FeRhGe (P-62m)

This crystal was built from MnRhGe (P-62m) by replacing Mn by Fe.

PBEsol: plane-wave DFT (Quantum ESPRESSO), gave the structure
SevenNet-l3i5: machine-learned potential, relaxed for itself
r2SCAN: meta-GGA DFT (VASP), at the PBEsol geometry

Computing times, on virtual CPUs of a shared Intel Xeon server
Method | k-points | One run
PBEsol (Quantum ESPRESSO) | 6×6×10 | 1.9 min on 8 CPUs
r2SCAN (VASP) | 6×6×10 | not given
SevenNet-l3i5 | n/a | under 1 s on 1 CPU
One run is the wall time to compute the 9-atom cell from scratch, at fixed geometry with those k-points, plus any analysis of its bands, orbitals and charges, which differs between methods.

A machine-learned potential finds that this structure, once disturbed, distorts and gains at least 17 meV per atom. The density of states is a broadened average over interpolated bands, and can be 20% or more from the value at the Fermi level itself. The spins were started parallel, and another order may lie lower.

The crystal is hexagonal (P-62m). Its primitive cell in extended XYZ format, in Å:
9
Lattice="5.5748 0 -3.2186 -5.5748 0 -3.2186 0 3.4375 0" pbc="T T T"
Fe 0 1.719 -2.581
Fe 3.34 1.719 -1.928
Fe -3.34 1.719 -1.928
Ge 1.858 0 -3.219
Ge -1.858 0 -3.219
Ge 0 1.719 0
Rh 0 0 -4.727
Rh 1.481 0 -0.855
Rh -1.481 0 -0.855

Formation energy (eV/atom): PBEsol gives −0.226, SevenNet-l3i5 gives −0.301
Spin moment per atom (μB): PBEsol gives 0.97, r2SCAN gives 1.00
Volume per atom (Å³): PBEsol gives 13.71, SevenNet-l3i5 gives 14.45
Bulk modulus (GPa): SevenNet-l3i5 gives 175
Density of states at E_F (states/eV per atom): PBEsol gives 0.70, r2SCAN gives 0.55

It has no band gap in PBEsol, and the states at the Fermi level are mainly Fe d and Rh d. LDA in the program GPAW has no result, as it didn't converge within the allowed steps.

At 0 K, SevenNet-l3i5 finds a vibration that is very soft or unstable.